Relaxed structures: NiMoO4

In NiMoO4, one Ni atom in 4 (site 2 of 2) was replaced by Si, Zn or As. All runs used one cell of 24 atoms, in which the atoms and the lattice relaxed.

Si substituting for Ni (site 2 of 2) in NiMoO4 (C2/m), 1 in 4, spin-polarized, relaxed in r2SCAN (VASP) (doubtful):
24
Lattice="4.6547 -4.3301 -0.061 4.6547 4.3301 -0.061 -3.11 0 7.0216" pbc="T T T"
O 5.911 -1.369 0.45
O 5.911 1.369 0.45
O 1.221 0 0.625
Mo 6.872 0 0.856
O 4.015 -3.102 1.8
O 4.015 3.102 1.8
Si 0.7 0 2.414
O 6.627 0 2.782
O 1.744 -1.28 2.861
O 1.744 1.28 2.861
Mo 3.097 -2.459 3.449
Mo 3.097 2.459 3.449
O 4.294 -1.358 3.971
O -0.312 0 4.007
O 4.294 1.358 3.971
Ni 5.534 0 4.511
O 2.356 -3.038 5.152
O 2.356 3.038 5.152
Mo -0.732 0 6.054
O 0.258 -1.365 6.428
O 4.991 0 6.449
O 0.258 1.365 6.428
Ni 1.518 -2.713 6.949
Ni 1.518 2.713 6.949

Si substituting for Ni (site 2 of 2) in NiMoO4 (C2/m), 1 in 4, spin-polarized, relaxed in PBEsol (VASP):
24
Lattice="4.6231 -4.258 -0.0518 4.6231 4.258 -0.0518 -3.0737 0 7.1073" pbc="T T T"
O 5.885 -1.377 0.457
O 5.885 1.377 0.457
O 1.227 0 0.691
Mo 6.847 0 0.868
O 3.988 -3.019 1.878
O 3.988 3.019 1.878
Si 0.629 0 2.468
O 6.58 0 2.803
O 1.742 -1.274 2.901
O 1.742 1.274 2.901
Mo 3.035 -2.43 3.495
Mo 3.035 2.43 3.495
O -0.309 0 4.039
O 4.261 -1.356 4.054
O 4.261 1.356 4.054
Ni 5.451 0 4.581
O 2.389 -2.989 5.174
O 2.389 2.989 5.174
Mo -0.746 0 6.191
O 0.294 -1.356 6.468
O 0.294 1.356 6.468
O 5.034 0 6.574
Ni 1.549 -2.659 7.042
Ni 1.549 2.659 7.042

Zn substituting for Ni (site 2 of 2) in NiMoO4 (C2/m), 1 in 4, spin-polarized, relaxed in r2SCAN (VASP):
24
Lattice="4.8076 -4.3911 0.0083 4.8076 4.3911 0.0083 -3.1095 0 6.9699" pbc="T T T"
O 1.235 0 0.423
O 6.09 -1.371 0.548
O 6.09 1.371 0.548
Mo 7.059 0 0.973
O 3.957 -3.047 1.822
O 3.957 3.047 1.822
Zn 0.796 0 2.396
O 6.86 0 2.883
O 2.004 -1.446 2.966
O 2.004 1.446 2.966
Mo 3.28 -2.484 3.496
Mo 3.28 2.484 3.496
O 4.524 -1.415 4.049
O 4.524 1.415 4.049
O -0.364 0 4.096
Ni 5.794 0 4.592
O 2.529 -3.073 5.157
O 2.529 3.073 5.157
Mo -0.578 0 6.013
O 0.389 -1.373 6.431
O 0.389 1.373 6.431
O 5.246 0 6.552
Ni 1.682 -2.757 6.971
Ni 1.682 2.757 6.971

Zn substituting for Ni (site 2 of 2) in NiMoO4 (C2/m), 1 in 4, spin-polarized, relaxed in PBEsol (VASP):
24
Lattice="4.7697 -4.3433 -0.0138 4.7697 4.3433 -0.0138 -3.117 0 6.9874" pbc="T T T"
O 1.215 0 0.424
O 6.037 -1.371 0.517
O 6.037 1.371 0.517
Mo 7.016 0 0.941
O 3.908 -3.014 1.786
O 3.908 3.014 1.786
Zn 0.776 0 2.388
O 6.8 0 2.866
O 1.959 -1.442 2.965
O 1.959 1.442 2.965
Mo 3.242 -2.478 3.484
Mo 3.242 2.478 3.484
O 4.484 -1.396 4.032
O 4.484 1.396 4.032
O -0.386 0 4.094
Ni 5.728 0 4.564
O 2.484 -3.045 5.163
O 2.484 3.045 5.163
Mo -0.613 0 6.019
O 0.362 -1.374 6.435
O 0.362 1.374 6.435
O 5.186 0 6.512
Ni 1.639 -2.728 6.966
Ni 1.639 2.728 6.966

As substituting for Ni (site 2 of 2) in NiMoO4 (C2/m), 1 in 4, spin-polarized, relaxed in r2SCAN (VASP):
24
Lattice="4.8669 -4.3357 0.0387 4.8669 4.3357 0.0387 -3.103 0 7.1016" pbc="T T T"
O 1.282 0 0.32
O 6.131 -1.357 0.629
O 6.131 1.357 0.629
Mo 7.132 0 1.053
O 3.839 -2.877 1.812
O 3.839 2.877 1.812
As 1.052 0 2.627
O 6.986 0 2.997
O 2.003 -1.311 3.323
O 2.003 1.311 3.323
Mo 3.405 -2.478 3.587
Mo 3.405 2.478 3.587
O -0.297 0 4.04
O 4.645 -1.411 4.126
O 4.645 1.411 4.126
Ni 5.936 0 4.741
O 2.638 -3.059 5.274
O 2.638 3.059 5.274
Mo -0.571 0 6.095
O 0.429 -1.372 6.463
O 0.429 1.372 6.463
O 5.329 0 6.744
Ni 1.719 -2.712 7.101
Ni 1.719 2.712 7.101

As substituting for Ni (site 2 of 2) in NiMoO4 (C2/m), 1 in 4, spin-polarized, relaxed in PBEsol (VASP):
24
Lattice="4.8248 -4.2915 -0.0319 4.8248 4.2915 -0.0319 -3.1795 0 7.1477" pbc="T T T"
O 1.293 0 0.337
O 6.097 -1.367 0.518
O 6.097 1.367 0.518
Mo 7.099 0 0.929
O 3.838 -2.875 1.821
O 3.838 2.875 1.821
As 0.842 0 2.515
O 6.892 0 2.89
O 1.895 -1.329 3.202
O 1.895 1.329 3.202
Mo 3.266 -2.453 3.554
Mo 3.266 2.453 3.554
O 4.529 -1.388 4.08
O -0.362 0 4.083
O 4.529 1.388 4.08
Ni 5.792 0 4.658
O 2.54 -3.031 5.222
O 2.54 3.031 5.222
Mo -0.638 0 6.121
O 0.361 -1.372 6.497
O 0.361 1.372 6.497
O 5.227 0 6.677
Ni 1.632 -2.678 7.078
Ni 1.632 2.678 7.078
